Relaxed structures: Cs2CrCl4

Biaxial strain was applied to Cs2CrCl4 in the (001) plane. Positive strain is tensile. The atoms and the rest of the lattice relaxed, so that the only stress is the imposed one.

Cs2CrCl4 (I4/mmm), spin-polarized, unstable to distortion according to a learned potential, relaxed in PBEsol (VASP):
{"group": "I4/mmm", "cell": {"a": 5.034, "c": 16.471}, "sites": [["Cl", "4c", 0, 0.5, 0], ["Cl", "4e", 0, 0, 0.1461], ["Cr", "2a", 0, 0, 0], ["Cs", "4e", 0, 0, 0.3578]]}

Cs2CrCl4 (I4/mmm), -1% biaxial strain in the (001) plane, spin-polarized, relaxed in PBEsol (VASP):
{"group": "I4/mmm", "cell": {"a": 4.983, "c": 16.566}, "sites": [["Cl", "4c", 0, 0.5, 0], ["Cl", "4e", 0, 0, 0.1461], ["Cr", "2a", 0, 0, 0], ["Cs", "4e", 0, 0, 0.3571]]}

Cs2CrCl4 (I4/mmm), +1% biaxial strain in the (001) plane, spin-polarized, relaxed in PBEsol (VASP):
{"group": "I4/mmm", "cell": {"a": 5.084, "c": 16.38}, "sites": [["Cl", "4c", 0, 0.5, 0], ["Cl", "4e", 0, 0, 0.1462], ["Cr", "2a", 0, 0, 0], ["Cs", "4e", 0, 0, 0.3585]]}

Cs2CrCl4 (I4/mmm), +2% biaxial strain in the (001) plane, spin-polarized, relaxed in PBEsol (VASP):
{"group": "I4/mmm", "cell": {"a": 5.134, "c": 16.293}, "sites": [["Cl", "4c", 0, 0.5, 0], ["Cl", "4e", 0, 0, 0.1463], ["Cr", "2a", 0, 0, 0], ["Cs", "4e", 0, 0, 0.3592]]}

Cs2CrCl4 (I4/mmm), +2% biaxial strain in the (001) plane, other dimensions held, spin-polarized, relaxed in PBEsol (VASP):
{"group": "I4/mmm", "cell": {"a": 5.134, "c": 16.472}, "sites": [["Cl", "4c", 0, 0.5, 0], ["Cl", "4e", 0, 0, 0.1451], ["Cr", "2a", 0, 0, 0], ["Cs", "4e", 0, 0, 0.3597]]}
